Relaxed structures: W3PtS2Se6

Shear strain was applied to W3PtS2Se6 between [1-100] and [0001]. The strain is the decrease of the right angle between them, in hundredths of a radian. Only the atoms relaxed in the strained cells.

W3PtS2Se6 (P3m1), +2.25% shear strain between [1-100] and [0001], relaxed in PBE+D3(BJ):
{"group": "Cm", "cell": {"a": 5.651, "b": 3.263, "c": 25.193, "beta": 91.29}, "sites": [["Pt", "2a", 0.5, 0.5, 0.873], ["S", "2a", 0.0032, 0, 0.1894], ["S", "2a", 0.0078, 0, 0.6892], ["Se", "2a", 0.327, 0, 0.8048], ["Se", "2a", 0.3279, 0, 0.3068], ["Se", "2a", 0.3395, 0, 0.9418], ["Se", "2a", 0.3406, 0, 0.441], ["Se", "2a", 0.491, 0.5, 0.0613], ["Se", "2a", 0.4957, 0.5, 0.5611], ["W", "2a", 0.001, 0, 0.3739], ["W", "2a", 0.3308, 0, 0.129], ["W", "2a", 0.3355, 0, 0.6287]]}

W3PtS2Se6 (P3m1), +4.5% shear strain between [1-100] and [0001], relaxed in PBE+D3(BJ):
{"group": "Cm", "cell": {"a": 5.652, "b": 3.263, "c": 25.198, "beta": 92.58}, "sites": [["Pt", "2a", 0.0048, 0, 0.8727], ["S", "2a", 0.0026, 0, 0.1897], ["S", "2a", 0.0119, 0, 0.6893], ["Se", "2a", 0.3252, 0, 0.3066], ["Se", "2a", 0.3254, 0, 0.8046], ["Se", "2a", 0.3507, 0, 0.4408], ["Se", "2a", 0.351, 0, 0.9416], ["Se", "2a", 0.4782, 0.5, 0.0616], ["Se", "2a", 0.4876, 0.5, 0.5612], ["W", "2a", 0.0046, 0, 0.3738], ["W", "2a", 0.3244, 0, 0.1292], ["W", "2a", 0.3338, 0, 0.6288]]}

W3PtS2Se6 (P3m1), +6.75% shear strain between [1-100] and [0001], relaxed in PBE+D3(BJ):
{"group": "Cm", "cell": {"a": 5.654, "b": 3.263, "c": 25.205, "beta": 93.87}, "sites": [["Pt", "2a", 0.1142, 0, 0.8693], ["S", "2a", 0.058, 0, 0.6888], ["S", "2a", 0.4043, 0.5, 0.192], ["Se", "2a", 0.0193, 0, 0.5606], ["Se", "2a", 0.2742, 0, 0.3077], ["Se", "2a", 0.3146, 0, 0.442], ["Se", "2a", 0.3656, 0.5, 0.0638], ["Se", "2a", 0.427, 0, 0.802], ["Se", "2a", 0.4695, 0, 0.9391], ["W", "2a", 0.2192, 0, 0.1315], ["W", "2a", 0.373, 0, 0.6283], ["W", "2a", 0.4611, 0.5, 0.3749]]}
